Relaxed structures: Zn4SnGeO8

One point defect at a time was put into Zn4SnGeO8: O vacancy (next to 1 Sn and 3 Zn); Ge-on-Zn antisite (4-fold site). The perfect cell has 28 atoms. Its lattice was held, and the atoms relaxed.

A neutral O vacancy (next to 1 Sn and 3 Zn) in Zn4SnGeO8 (C2/m), 28-atom cell, relaxed in HSE06:
27
Lattice="0 5.9423 0 -1.7158 -2.9712 -4.9572 -8.8253 -2.9712 4.8664" pbc="T T T"
O -2.488 -1.344 -3.714
O -2.488 1.344 -3.714
Zn -1.491 2.971 -2.983
Sn -3.489 0 -2.466
Zn -5.446 -2.971 -1.985
O -7.338 -2.971 -1.507
O -4.457 -1.343 -1.216
O -1.934 0 -1.183
O -4.457 1.343 -1.216
O -6.877 0 -1.119
O -1.498 2.971 -0.984
Zn -7.827 -4.384 -0.195
Zn -7.827 -1.558 -0.195
Ge -10.479 -2.971 0.005
Ge -5.286 0 -0.042
Zn -2.623 1.489 0
Zn -2.623 4.453 0
O -8.889 -2.971 1.026
O -6.14 -1.362 1.019
O -3.72 0 0.988
O -6.14 1.362 1.019
O -3.316 2.971 1.194
Zn -5.183 2.971 1.81
Sn -7.352 0 2.262
Zn -8.919 -2.971 3.05
O -7.97 -1.374 3.85
O -7.97 1.374 3.85

A neutral O vacancy (next to 1 Sn and 3 Zn) in Zn4SnGeO8 (C2/m), 28-atom cell, relaxed in PBEsol:
27
Lattice="0 5.9206 0 -1.7045 -2.9603 -4.9593 -8.8344 -2.9603 4.8916" pbc="T T T"
O -2.478 -1.358 -3.715
O -2.478 1.358 -3.715
Zn -1.478 2.96 -2.975
Sn -3.484 0 -2.459
Zn -5.447 -2.96 -1.976
O -7.331 -2.96 -1.5
O -4.452 -1.358 -1.201
O -1.917 0 -1.166
O -4.452 1.358 -1.201
O -6.886 0 -1.117
O -1.508 2.96 -0.985
Zn -7.821 -4.365 -0.188
Zn -7.821 -1.555 -0.188
Ge -10.473 -2.96 0.032
Ge -5.284 0 -0.027
Zn -2.621 1.484 0.007
Zn -2.621 4.436 0.007
O -6.151 -1.374 1.032
O -3.705 0 1.007
O -6.151 1.374 1.032
O -8.867 -2.96 1.056
O -3.333 2.96 1.192
Zn -5.189 2.96 1.828
Sn -7.384 0 2.266
Zn -8.926 -2.96 3.068
O -7.97 -1.386 3.877
O -7.97 1.386 3.877

A neutral O vacancy (next to 1 Sn and 3 Zn) in Zn4SnGeO8 (C2/m), 28-atom cell, relaxed in r2SCAN:
27
Lattice="0 5.9221 0 -1.7094 -2.9611 -4.9562 -8.8211 -2.9611 4.8753" pbc="T T T"
O -2.48 -1.35 -3.713
O -2.48 1.35 -3.713
Zn -1.475 2.961 -2.981
Sn -3.484 0 -2.461
Zn -5.44 -2.961 -1.978
O -7.33 -2.961 -1.509
O -4.451 -1.349 -1.206
O -1.922 0 -1.174
O -4.451 1.349 -1.206
O -6.874 0 -1.121
O -1.501 2.961 -0.984
Zn -7.817 -4.368 -0.195
Zn -7.817 -1.554 -0.195
Ge -10.467 -2.961 0.018
Ge -5.28 0 -0.034
Zn -2.619 1.484 0.004
Zn -2.619 4.438 0.004
O -8.87 -2.961 1.039
O -6.142 -1.366 1.022
O -3.711 0 0.999
O -6.142 1.366 1.022
O -3.323 2.961 1.194
Zn -5.185 2.961 1.817
Sn -7.367 0 2.259
Zn -8.911 -2.961 3.057
O -7.962 -1.378 3.861
O -7.962 1.378 3.861

A neutral Ge-on-Zn antisite (4-fold site) in Zn4SnGeO8 (C2/m), 28-atom cell, relaxed in HSE06:
28
Lattice="0 5.9423 0 -1.7158 -2.9712 -4.9572 -8.8253 -2.9712 4.8664" pbc="T T T"
O -2.589 -1.343 -3.807
O -2.589 1.343 -3.807
Zn -1.613 2.971 -3.073
Sn -3.53 0 -2.525
Zn -5.37 -2.971 -1.968
O -7.162 -2.971 -1.258
O -1.928 0 -1.291
O -4.436 -1.334 -1.216
O -4.436 1.334 -1.216
O -6.827 0 -1.083
O -1.581 2.971 -1.069
Zn -7.896 -1.487 -0.05
Zn -7.896 1.487 -0.05
Zn -2.656 -1.489 -0.042
Ge -5.272 0 -0.045
Zn -2.656 1.489 -0.042
Ge -0.029 2.971 -0.012
O -9.043 -2.971 0.953
O -3.703 0 0.985
O -6.097 -1.332 1.125
O -6.097 1.332 1.125
O -8.591 0 1.178
O -3.366 2.971 1.171
Zn -5.177 2.971 1.878
Sn -7.013 0 2.436
Ge -8.868 -2.971 2.91
O -7.941 -1.26 3.783
O -7.941 1.259 3.783

A neutral Ge-on-Zn antisite (4-fold site) in Zn4SnGeO8 (C2/m), 28-atom cell, relaxed in PBEsol:
28
Lattice="0 5.9206 0 -1.7045 -2.9603 -4.9593 -8.8344 -2.9603 4.8916" pbc="T T T"
O -2.57 -1.353 -3.801
O -2.57 1.353 -3.801
Zn -1.596 2.96 -3.057
Sn -3.525 0 -2.514
Zn -5.37 -2.96 -1.968
O -7.148 -2.96 -1.24
O -4.436 -1.349 -1.203
O -1.931 0 -1.247
O -4.436 1.349 -1.203
O -6.845 0 -1.081
O -1.593 2.96 -1.068
Zn -7.886 -1.483 -0.038
Zn -2.661 -1.486 -0.028
Ge -5.27 0 -0.037
Zn -7.886 1.483 -0.038
Zn -2.661 1.486 -0.028
Ge -0.028 2.96 -0.005
O -8.999 -2.96 0.96
O -3.69 0 1.006
O -6.101 -1.347 1.13
O -6.101 1.347 1.13
O -8.605 0 1.178
O -3.38 2.96 1.169
Zn -5.176 2.96 1.897
Sn -7.016 0 2.444
Ge -8.891 -2.96 2.951
O -7.953 -1.289 3.79
O -7.953 1.289 3.79

A neutral Ge-on-Zn antisite (4-fold site) in Zn4SnGeO8 (C2/m), 28-atom cell, relaxed in r2SCAN:
28
Lattice="0 5.9221 0 -1.7094 -2.9611 -4.9562 -8.8211 -2.9611 4.8753" pbc="T T T"
O -2.588 -1.35 -3.805
O -2.588 1.35 -3.805
Zn -1.614 2.961 -3.067
Sn -3.514 0 -2.514
Zn -5.359 -2.961 -1.964
O -1.88 0 -1.291
O -7.15 -2.961 -1.249
O -4.423 -1.339 -1.204
O -4.423 1.339 -1.204
O -6.828 0 -1.081
O -1.599 2.961 -1.071
Zn -7.891 -1.483 -0.044
Zn -2.652 -1.483 -0.034
Ge -5.266 0 -0.039
Zn -7.891 1.483 -0.044
Zn -2.652 1.483 -0.034
Ge -0.043 2.961 -0.011
O -9.037 -2.961 0.951
O -3.688 0 0.995
O -6.094 -1.336 1.125
O -6.094 1.336 1.125
O -8.596 0 1.178
O -3.369 2.961 1.179
Zn -5.175 2.961 1.887
Sn -7.013 0 2.44
Ge -8.83 -2.961 2.902
O -7.954 -1.266 3.793
O -7.954 1.266 3.793
